Relaxed structures: ScIn3O6

In ScIn3O6, every In atom was replaced by Al, Ga, Y or Bi. Each began in the structure of ScIn3O6, and the atoms and the lattice relaxed within its symmetry.

ScY3O6 (P-3m1), unstable to distortion according to a learned potential, relaxed in PBE (VASP):
{"group": "P-3m1", "cell": {"a": 3.659, "c": 12.834}, "sites": [["O", "2c", 0, 0, 0.2443], ["O", "2d", "1/3", "2/3", 0.0693], ["O", "2d", "1/3", "2/3", 0.4209], ["Sc", "1a", 0, 0, 0], ["Y", "1b", 0, 0, 0.5], ["Y", "2d", "1/3", "2/3", 0.2447]]}

ScGa3O6 (P-3m1), held on the lattice of ScIn3O6, relaxed in PBE (VASP):
{"group": "P-3m1", "cell": {"a": 3.543, "c": 12.555}, "sites": [["Ga", "1b", 0, 0, 0.5], ["Ga", "2d", "1/3", "2/3", 0.2483], ["O", "2c", 0, 0, 0.2459], ["O", "2d", "1/3", "2/3", 0.0815], ["O", "2d", "1/3", "2/3", 0.4198], ["Sc", "1a", 0, 0, 0]]}
